Relaxed structures: SnPt2S2Se4

Sheets with different numbers of layers were taken from layered SnPt2S2Se4, stacked as in the bulk. Each sheet stands free in vacuum, and its atoms and in-plane lattice relaxed.

SnPt2S2Se4 (C2/m), relaxed in HSE06+D3 (VASP):
{"group": "C2/m", "cell": {"a": 13.125, "b": 3.688, "c": 8.45, "beta": 102.46}, "sites": [["Pt", "4i", 0.1689, 0, 0.3307], ["S", "4i", 0.0121, 0, 0.7927], ["Se", "4i", 0.1465, 0.5, 0.5193], ["Se", "4i", 0.2006, 0.5, 0.1475], ["Sn", "2b", 0, 0.5, 0]]}

SnPt2S2Se4 (C2/m), relaxed in rVV10 (our DFT code):
{"group": "C2/m", "cell": {"a": 12.69, "b": 3.815, "c": 8.462, "beta": 98.22}, "sites": [["Pt", "4i", 0.1696, 0, 0.3307], ["S", "4i", 0.017, 0, 0.7862], ["Se", "4i", 0.1401, 0.5, 0.524], ["Se", "4i", 0.2077, 0.5, 0.1427], ["Sn", "2b", 0, 0.5, 0]]}

A sheet of SnPt2S2Se4 (C2/m), 1 layer, relaxed in HSE06+D3 (VASP):
9
Lattice="9.6605 0.0067 0 -0.6993 3.6019 0 0 0 15.9509" pbc="T T F"
Se 1.843 2.227 6.518
S 7.775 3.378 6.644
Se 5.195 1.009 6.675
Pt 3.1 0.602 7.94
Sn -0.35 1.801 7.975
Pt 5.861 3.007 8.011
S 1.186 0.23 9.307
Se 3.766 2.6 9.276
Se 7.118 1.382 9.433

A sheet of SnPt2S2Se4 (C2/m), 1 layer, relaxed in rVV10 (our DFT code):
9
Lattice="9.8931 0.0077 0 -0.7158 3.6871 0 0 0 15.9509" pbc="T T F"
Se 1.891 2.28 6.473
Se 5.322 1.033 6.635
S 7.948 3.456 6.614
Pt 3.174 0.616 7.935
Sn -0.358 1.844 7.975
Pt 6.003 3.079 8.016
S 1.23 0.239 9.337
Se 3.856 2.662 9.316
Se 7.287 1.415 9.478

A sheet of SnPt2S2Se4 (C2/m), 1 layer, relaxed in r2SCAN+D3(BJ) (our DFT code):
9
Lattice="9.6957 0.0075 0 -0.7016 3.6136 0 0 0 15.9509" pbc="T T F"
Se 1.847 2.234 6.504
S 7.802 3.39 6.632
Se 5.214 1.012 6.662
Pt 3.112 0.604 7.939
Sn -0.351 1.807 7.975
Pt 5.882 3.017 8.012
S 1.192 0.231 9.319
Se 3.78 2.609 9.289
Se 7.147 1.388 9.447

A sheet of SnPt2S2Se4 (C2/m), 2 layers, relaxed in HSE06+D3 (VASP):
18
Lattice="9.6722 0.005 0 -0.7008 3.6097 0 0 0 21.3576" pbc="T T F"
Se 1.878 2.237 6.348
Se 5.232 1.016 6.511
S 7.811 3.389 6.475
Pt 3.136 0.609 7.771
Sn -0.318 1.811 7.794
Pt 5.898 3.018 7.846
S 1.218 0.236 9.127
Se 3.797 2.61 9.101
Se 7.166 1.391 9.252
Se 7.98 3.422 12.105
S 4.956 0.962 12.231
Se 1.676 2.198 12.256
Pt 9.247 1.795 13.511
Pt 3.038 0.59 13.586
Sn 5.791 2.997 13.563
Se 0.942 0.183 14.846
S 7.335 1.424 14.882
Se 3.595 2.571 15.009

A sheet of SnPt2S2Se4 (C2/m), 2 layers, relaxed in rVV10 (our DFT code):
18
Lattice="9.9392 0.0043 0 -0.7204 3.7108 0 0 0 21.3576" pbc="T T F"
Se 1.921 2.298 6.422
Se 5.361 1.041 6.591
S 7.992 3.477 6.563
Pt 3.21 0.623 7.884
Sn -0.34 1.859 7.895
Pt 6.046 3.099 7.97
S 1.253 0.243 9.269
Se 3.886 2.68 9.255
Se 7.354 1.428 9.404
Se 8.209 3.519 11.953
S 5.092 0.989 12.089
Se 1.738 2.263 12.103
Pt 9.518 1.848 13.387
Pt 3.135 0.609 13.473
Sn 5.964 3.083 13.463
Se 0.983 0.191 14.767
S 7.571 1.47 14.795
Se 3.703 2.644 14.936

A sheet of SnPt2S2Se4 (C2/m), 2 layers, relaxed in r2SCAN+D3(BJ) (our DFT code):
18
Lattice="9.7153 0.0056 0 -0.7037 3.6246 0 0 0 21.3576" pbc="T T F"
Se 1.882 2.246 6.373
Se 5.257 1.021 6.533
S 7.848 3.404 6.505
Pt 3.153 0.612 7.806
Sn -0.316 1.819 7.833
Pt 5.925 3.031 7.885
Se 3.816 2.621 9.149
S 1.23 0.239 9.178
Se 7.202 1.398 9.302
Se 8.012 3.436 12.056
S 4.972 0.965 12.18
Se 1.683 2.207 12.208
Pt 9.288 1.803 13.473
Sn 5.814 3.009 13.525
Pt 3.049 0.592 13.552
Se 0.945 0.183 14.824
S 7.366 1.43 14.852
Se 3.616 2.583 14.985
